Tetragonal BaPb3S4 from first principles

BaPb3S4 was derived from BaSr3S4 (P4/mmm) by replacing Sr by Pb.

Method
The geometry is from PBEsol (Quantum ESPRESSO, 40 Ry cutoff) under symmetry constraints. Single-point runs followed with the hybrid HSE06 (VASP). Values from the machine-learned potential SevenNet-l3i5 follow a separate relaxation.

Computing times, on virtual CPUs of a shared Intel Xeon server
Method | k-points | One run
PBEsol (Quantum ESPRESSO) | 6×6×2 | 4.5 min on 2 CPUs
r2SCAN (VASP) | 6×6×2 | not given
MS0 (VASP) | 6×6×2 | not given
HSE06 (VASP) | 5×5×2 | not given
SevenNet-l3i5 | n/a | under 1 s on 1 CPU
One run is the wall time to compute the 8-atom cell from scratch, at fixed geometry with those k-points, plus any analysis of its bands, orbitals and charges, which differs between methods. Semilocal runs correct the energies, forces and stresses of HSE06 (VASP) for a coarse k-mesh, and a single run's time leaves them out.

A machine-learned potential finds that this structure, once disturbed, distorts and gains at least 6 meV per atom. Spin-orbit coupling is left out of the properties listed below, though the crystal holds Pb. The formation energy's elemental references include the S8 molecule. The HSE06 k-mesh is coarse, which can put its gap about 0.05 eV off.

Properties
Property | Method and value
Band gap (eV) | PBEsol gives 0.79, HSE06 gives 1.34
Formation energy (eV/atom) | PBEsol gives −0.935, SevenNet-l3i5 gives −0.919
Volume per atom (Å³) | PBEsol gives 27.32, SevenNet-l3i5 gives 28.73
Harmonic-mean electron mass (m_e) | PBEsol gives 0.167
Harmonic-mean hole mass (m_e) | PBEsol gives 0.15
Highest TO phonon at Γ (cm⁻¹) | SevenNet-l3i5 gives 221

In PBEsol the gap is direct; the valence edge is mainly S p and Pb s; the conduction edge is mainly Pb p.

Stability
At 0 K, PBEsol finds it unstable against strain.

Structure
The crystal is tetragonal, P4/mmm (No. 123), with a = 4.259 Å, c = 12.046 Å. Its sites are S 1c (1/2, 1/2, 0), 1d (1/2, 1/2, 1/2), 2g (0, 0, 0.2580); Pb 1b (0, 0, 1/2), 2h (1/2, 1/2, 0.2554); Ba 1a (0, 0, 0). Ba has 6 S at 3.01 to 3.11 Å; Pb has 6 S at 2.91 to 3.08 Å.